Relaxed structures: KHF2

Films of KHF2 with (100) faces were cut to different thicknesses. Each has the bulk's composition, and bare surfaces. The in-plane lattice was held at the bulk's, and all atoms relaxed.

The (100) surface of KHF2 (I4/mcm), 5.6 Å film, relaxed in r2SCAN (VASP):
16
Lattice="5.6085 0 0 0 6.7132 0 0 0 17.4301" pbc="T T F"
F 1.038 0 6.577
F 4.57 3.357 6.577
H 0.167 0 7.174
H 5.442 3.357 7.174
K 2.804 1.678 7.5
K 2.804 5.035 7.5
F 4.789 0 7.943
F 0.819 3.357 7.943
F 1.985 0 9.487
F 3.623 3.357 9.487
K 0 1.678 9.93
K 0 5.035 9.93
H 2.971 0 10.256
H 2.637 3.357 10.256
F 3.842 0 10.853
F 1.766 3.357 10.853

The (100) surface of KHF2 (I4/mcm), 5.6 Å film, relaxed in PBEsol (Quantum ESPRESSO):
16
Lattice="5.616 0 0 0 6.7348 0 0 0 17.4301" pbc="T T F"
F 1.08 0 6.603
F 4.536 3.367 6.603
H 0.159 0 7.191
H 5.457 3.367 7.191
K 2.808 1.684 7.493
K 2.808 5.051 7.493
F 4.799 0 7.911
F 0.817 3.367 7.911
F 1.991 0 9.519
F 3.625 3.367 9.519
K 0 1.684 9.937
K 0 5.051 9.937
H 2.967 0 10.239
H 2.649 3.367 10.239
F 3.888 0 10.827
F 1.728 3.367 10.827

The (100) surface of KHF2 (I4/mcm), 8.4 Å film, relaxed in r2SCAN (VASP):
24
Lattice="5.6085 0 0 0 6.7132 0 0 0 20.2376" pbc="T T F"
F 0.967 0 6.586
F 4.642 3.357 6.586
H 0.123 0 7.242
H 5.486 3.357 7.242
K 2.804 1.678 7.39
K 2.804 5.035 7.39
F 4.772 0 8.023
F 0.837 3.357 8.023
F 1.977 0 9.337
F 3.632 3.357 9.337
H 2.804 0 10.119
K 0 1.678 10.119
H 2.804 3.357 10.119
K 0 5.035 10.119
F 3.632 0 10.9
F 1.977 3.357 10.9
F 0.837 0 12.215
F 4.772 3.357 12.215
K 2.804 1.678 12.847
K 2.804 5.035 12.847
H 5.486 0 12.996
H 0.123 3.357 12.996
F 4.642 0 13.651
F 0.967 3.357 13.651

The (100) surface of KHF2 (I4/mcm), 8.4 Å film, relaxed in PBEsol (Quantum ESPRESSO):
24
Lattice="5.616 0 0 0 6.7348 0 0 0 20.2376" pbc="T T F"
F 1.009 0 6.6
F 4.607 3.367 6.6
H 0.122 0 7.248
H 5.494 3.367 7.248
K 2.808 1.684 7.394
K 2.808 5.051 7.394
F 4.783 0 7.992
F 0.833 3.367 7.992
F 1.963 0 9.35
F 3.653 3.367 9.35
H 2.808 0 10.119
K 0 1.684 10.119
H 2.808 3.367 10.119
K 0 5.051 10.119
F 3.653 0 10.888
F 1.963 3.367 10.888
F 0.833 0 12.245
F 4.783 3.367 12.245
K 2.808 1.684 12.844
K 2.808 5.051 12.844
H 5.494 0 12.989
H 0.122 3.367 12.989
F 4.607 0 13.637
F 1.009 3.367 13.637

The (100) surface of KHF2 (I4/mcm), 11.2 Å film, relaxed in r2SCAN (VASP):
32
Lattice="5.6085 0 0 0 6.7132 0 0 0 23.0452" pbc="T T F"
F 0.98 0 6.578
F 4.629 3.357 6.578
H 0.132 0 7.222
H 5.476 3.357 7.222
K 2.804 1.678 7.407
K 2.804 5.035 7.407
F 4.778 0 8.004
F 0.831 3.357 8.004
F 2.012 0 9.356
F 3.597 3.357 9.356
K 0 1.678 10.055
K 0 5.035 10.055
H 2.827 0 10.172
H 2.781 3.357 10.172
F 3.639 0 10.955
F 1.97 3.357 10.955
F 0.835 0 12.091
F 4.774 3.357 12.091
H 0.023 0 12.873
H 5.586 3.357 12.873
K 2.804 1.678 12.99
K 2.804 5.035 12.99
F 4.816 0 13.69
F 0.793 3.357 13.69
F 1.973 0 15.041
F 3.635 3.357 15.041
K 0 1.678 15.638
K 0 5.035 15.638
H 2.936 0 15.823
H 2.672 3.357 15.823
F 3.784 0 16.467
F 1.824 3.357 16.467

The (100) surface of KHF2 (I4/mcm), 11.2 Å film, relaxed in PBEsol (Quantum ESPRESSO):
32
Lattice="5.616 0 0 0 6.7348 0 0 0 23.0452" pbc="T T F"
F 1.02 0 6.593
F 4.596 3.367 6.593
H 0.13 0 7.236
H 5.486 3.367 7.236
K 2.808 1.684 7.402
K 2.808 5.051 7.402
F 4.793 0 7.982
F 0.823 3.367 7.982
F 2.012 0 9.362
F 3.604 3.367 9.362
K 0 1.684 10.063
K 0 5.051 10.063
H 2.831 0 10.17
H 2.785 3.367 10.17
F 3.661 0 10.953
F 1.955 3.367 10.953
F 0.853 0 12.092
F 4.763 3.367 12.092
H 0.023 0 12.875
H 5.593 3.367 12.875
K 2.808 1.684 12.982
K 2.808 5.051 12.982
F 4.82 0 13.683
F 0.796 3.367 13.683
F 1.985 0 15.063
F 3.631 3.367 15.063
K 0 1.684 15.643
K 0 5.051 15.643
H 2.938 0 15.809
H 2.678 3.367 15.809
F 3.828 0 16.452
F 1.788 3.367 16.452

The (100) surface of KHF2 (I4/mcm), 14.0 Å film, relaxed in r2SCAN (VASP):
40
Lattice="5.6085 0 0 0 6.7132 0 0 0 25.8527" pbc="T T F"
F 0.975 0 6.574
F 4.633 3.357 6.574
H 0.128 0 7.22
H 5.481 3.357 7.22
K 2.804 1.678 7.394
K 2.804 5.035 7.394
F 4.774 0 8
F 0.834 3.357 8
F 2.002 0 9.344
F 3.606 3.357 9.344
K 0 1.678 10.064
K 0 5.035 10.064
H 2.82 0 10.15
H 2.789 3.357 10.15
F 3.635 0 10.934
F 1.973 3.357 10.934
F 0.799 0 12.109
F 4.809 3.357 12.109
H 0 0 12.926
K 2.804 1.678 12.926
H 0 3.357 12.926
K 2.804 5.035 12.926
F 4.809 0 13.743
F 0.799 3.357 13.743
F 1.973 0 14.919
F 3.635 3.357 14.919
H 2.789 0 15.703
H 2.82 3.357 15.703
K 0 1.678 15.789
K 0 5.035 15.789
F 3.606 0 16.509
F 2.002 3.357 16.509
F 0.834 0 17.853
F 4.774 3.357 17.853
K 2.804 1.678 18.458
K 2.804 5.035 18.458
H 5.481 0 18.632
H 0.128 3.357 18.632
F 4.633 0 19.279
F 0.975 3.357 19.279

The (100) surface of KHF2 (I4/mcm), 14.0 Å film, relaxed in PBEsol (Quantum ESPRESSO):
40
Lattice="5.616 0 0 0 6.7348 0 0 0 25.8527" pbc="T T F"
F 1.016 0 6.587
F 4.6 3.367 6.587
H 0.127 0 7.231
H 5.489 3.367 7.231
K 2.808 1.684 7.39
K 2.808 5.051 7.39
F 4.789 0 7.976
F 0.827 3.367 7.976
F 2.002 0 9.353
F 3.614 3.367 9.353
K 0 1.684 10.069
K 0 5.051 10.069
H 2.824 0 10.154
H 2.792 3.367 10.154
F 3.654 0 10.937
F 1.962 3.367 10.937
F 0.806 0 12.109
F 4.81 3.367 12.109
H 0 0 12.926
K 2.808 1.684 12.926
H 0 3.367 12.926
K 2.808 5.051 12.926
F 4.81 0 13.744
F 0.806 3.367 13.744
F 1.962 0 14.915
F 3.654 3.367 14.915
H 2.792 0 15.699
H 2.824 3.367 15.699
K 0 1.684 15.784
K 0 5.051 15.784
F 3.614 0 16.5
F 2.002 3.367 16.5
F 0.827 0 17.877
F 4.789 3.367 17.877
K 2.808 1.684 18.463
K 2.808 5.051 18.463
H 5.489 0 18.622
H 0.127 3.367 18.622
F 4.6 0 19.266
F 1.016 3.367 19.266
